Relaxed structures: Hf3ZrSe8

In a sheet of Hf3ZrSe8, a fraction x of the Hf atoms was replaced by Sn. Every composition used one cell of 12 atoms with 3 of these sites, and the atoms and the in-plane lattice relaxed.

A sheet of Hf3ZrSe8, relaxed in PBEsol (VASP):
12
Lattice="7.4368 0 0 -3.7184 6.4405 0 0 0 16.1816" pbc="T T F"
Se 3.718 2.147 6.525
Se 0 2.164 6.519
Se -1.844 5.358 6.519
Se 1.844 5.358 6.519
Zr 0 0 8.091
Hf 3.718 0 8.091
Hf -1.859 3.22 8.091
Hf 1.859 3.22 8.091
Se 1.874 1.082 9.663
Se 5.563 1.082 9.663
Se 0 4.294 9.657
Se 3.718 4.276 9.663

A sheet of Hf3ZrSe8, relaxed in r2SCAN (VASP):
12
Lattice="7.5566 0 0 -3.7783 6.5442 0 0 0 16.1816" pbc="T T F"
Se 0 2.202 6.538
Se 3.778 2.181 6.545
Se -1.872 5.443 6.538
Se 1.872 5.443 6.538
Zr 0 0 8.091
Hf 3.778 0 8.091
Hf -1.889 3.272 8.091
Hf 1.889 3.272 8.091
Se 1.907 1.101 9.644
Se 5.65 1.101 9.644
Se 3.778 4.343 9.644
Se 0 4.363 9.637

A sheet of Hf2ZrSnSe8, relaxed in PBE (GPAW):
12
Lattice="7.6302 0.0078 0 -3.8083 6.5962 0 0 0 16.1488" pbc="T T F"
Se 0.047 2.191 6.483
Se 3.779 2.182 6.488
Se -1.888 5.541 6.483
Se 1.904 5.497 6.506
Zr 0 0 8.074
Hf 3.815 0.004 8.074
Sn -1.904 3.298 8.074
Hf 1.911 3.302 8.074
Se 1.918 1.107 9.643
Se 5.71 1.063 9.666
Se 0.043 4.422 9.661
Se 3.775 4.413 9.666

A sheet of Hf2ZrSnSe8, relaxed in r2SCAN (VASP):
12
Lattice="7.6122 0.0087 0 -3.7986 6.5793 0 0 0 16.1488" pbc="T T F"
Se 0.038 2.198 6.506
Se 3.779 2.182 6.515
Se -1.876 5.514 6.506
Se 1.894 5.48 6.527
Zr 0 0 8.074
Hf 3.806 0.004 8.074
Sn -1.899 3.29 8.074
Hf 1.907 3.294 8.074
Se 1.919 1.108 9.621
Se 5.689 1.074 9.643
Se 0.035 4.406 9.634
Se 3.775 4.39 9.643

A sheet of HfZrSn2Se8, relaxed in PBE (GPAW):
12
Lattice="7.587 0 0 -3.7935 6.7359 0 0 0 16.1429" pbc="T T F"
Se 0 2.242 6.483
Se 3.794 2.225 6.489
Se -1.886 5.674 6.478
Se 1.886 5.674 6.478
Zr 0 0 8.071
Hf 3.794 0 8.071
Sn -1.897 3.368 8.071
Sn 1.897 3.368 8.071
Se 1.907 1.062 9.665
Se 5.68 1.062 9.665
Se 0 4.511 9.653
Se 3.794 4.494 9.66

A sheet of ZrSn3Se8, relaxed in PBE (GPAW):
12
Lattice="7.7058 0 0 -3.8529 6.6735 0 0 0 16.137" pbc="T T F"
Se 0 2.204 6.463
Se 3.853 2.224 6.486
Se -1.945 5.572 6.463
Se 1.945 5.572 6.463
Zr 0 0 8.069
Sn 3.853 0 8.069
Sn -1.926 3.337 8.069
Sn 1.926 3.337 8.069
Se 1.908 1.102 9.674
Se 5.797 1.102 9.674
Se 0 4.449 9.651
Se 3.853 4.47 9.674

A sheet of ZrSn3Se8, relaxed in PBEsol (VASP):
12
Lattice="7.5871 0 0 -3.7936 6.5707 0 0 0 16.137" pbc="T T F"
Se 0 2.171 6.466
Se 3.794 2.19 6.492
Se -1.913 5.485 6.466
Se 1.913 5.485 6.466
Zr 0 0 8.069
Sn 3.794 0 8.069
Sn -1.897 3.285 8.069
Sn 1.897 3.285 8.069
Se 0 4.38 9.645
Se 1.88 1.086 9.671
Se 5.707 1.086 9.671
Se 3.794 4.399 9.671

A sheet of ZrSn3Se8, relaxed in r2SCAN (VASP):
12
Lattice="7.6664 0 0 -3.8332 6.6393 0 0 0 16.137" pbc="T T F"
Se 0 2.21 6.485
Se 3.833 2.213 6.511
Se -1.919 5.534 6.485
Se 1.919 5.534 6.485
Zr 0 0 8.069
Sn 3.833 0 8.069
Sn -1.917 3.32 8.069
Sn 1.917 3.32 8.069
Se 0 4.426 9.626
Se 1.914 1.105 9.652
Se 5.753 1.105 9.652
Se 3.833 4.429 9.652
